Li4BaN2 (I41/amd)

The starting structure is that of Li4SrN2 (C2/c), with Sr replaced by Ba.

Method
Quantum ESPRESSO relaxed the cell in PBE, with GBRV 1.5 ultrasoft PBE pseudopotentials, cutoffs of 40 Ry for the orbitals and 320 Ry for the density, and Gaussian smearing of 0.02 eV. That geometry also served for the hybrid HSEsol (VASP) and PBEsol (VASP). A copy was also relaxed with the machine-learned potential PET-OMat-S.

Computing times, on virtual CPUs of a shared server
Method | k-points | One run
PBE (Quantum ESPRESSO) | 6×6×6 | 88 s on 6 CPUs
PBEsol (VASP) | 6×6×6 | not given
HSEsol (VASP) | 3×3×3 | not given
PET-OMat-S | n/a | under 1 s on 1 CPU
One run is the wall time to compute the 14-atom cell from scratch, at fixed geometry with those k-points, plus any analysis of its bands, orbitals and charges, which differs between methods.

Structure
Tetragonal, I41/amd (No. 141, origin choice 1), with a = 3.857 Å, c = 28.330 Å
Li 8e (0, 0, 0.1039), 8e (0, 0, 0.4237)
N 8e (0, 0, 0.1786)
Ba 4a (0, 0, 0)

Properties
Band gap (eV): PBE gives 0.72, HSEsol gives 1.55, PBEsol gives 0.67
Formation energy (eV/atom): PBE gives −0.417, PET-OMat-S gives −0.442
Volume per atom (Å³): PBE gives 15.05, PET-OMat-S gives 15.20
Bulk modulus (GPa): PET-OMat-S gives 52
Harmonic-mean electron mass (m_e): PBEsol gives 0.281
Harmonic-mean hole mass (m_e): PBEsol gives 2.06
Shear modulus (GPa): PET-OMat-S gives 17
Highest TO phonon at Γ (cm⁻¹): PET-OMat-S gives 641

In PBE the gap is indirect; the valence edge is mainly N p.

Stability
At 0 K, PBE in the program VASP finds no imaginary vibration at the zone centre.